Relaxed structures: Zn5S4Se

In Zn5S4Se, every Zn atom was replaced by Cd or Hg. Each began in the structure of Zn5S4Se, and the atoms and the lattice relaxed within its symmetry.

Zn5S4Se (Imm2), relaxed in PBEsol:
{"group": "Imm2", "cell": {"a": 3.826, "b": 19.14, "c": 5.408}, "sites": [["S", "4d", 0, 0.1023, 0.2505], ["S", "4d", 0, 0.2981, 0.2497], ["Se", "2b", 0, 0.5, 0.2489], ["Zn", "2a", 0, 0, 0.0202], ["Zn", "4d", 0, 0.1999, 0.9953], ["Zn", "4d", 0, 0.3954, 0.9949]]}

Cd5S4Se (Imm2), relaxed in r2SCAN:
{"group": "Imm2", "cell": {"a": 4.192, "b": 20.971, "c": 5.925}, "sites": [["Cd", "2a", 0, 0, 0.0189], ["Cd", "4d", 0, 0.1998, 0.9948], ["Cd", "4d", 0, 0.396, 0.996], ["S", "4d", 0, 0.1022, 0.2507], ["S", "4d", 0, 0.2981, 0.2496], ["Se", "2b", 0, 0.5, 0.2488]]}

Hg5S4Se (Imm2), relaxed in PBEsol:
{"group": "Imm2", "cell": {"a": 4.189, "b": 20.956, "c": 5.926}, "sites": [["Hg", "2a", 0, 0, 0.0204], ["Hg", "4d", 0, 0.199, 0.993], ["Hg", "4d", 0, 0.3957, 0.997], ["S", "4d", 0, 0.1021, 0.2513], ["S", "4d", 0, 0.2978, 0.2491], ["Se", "2b", 0, 0.5, 0.2488]]}
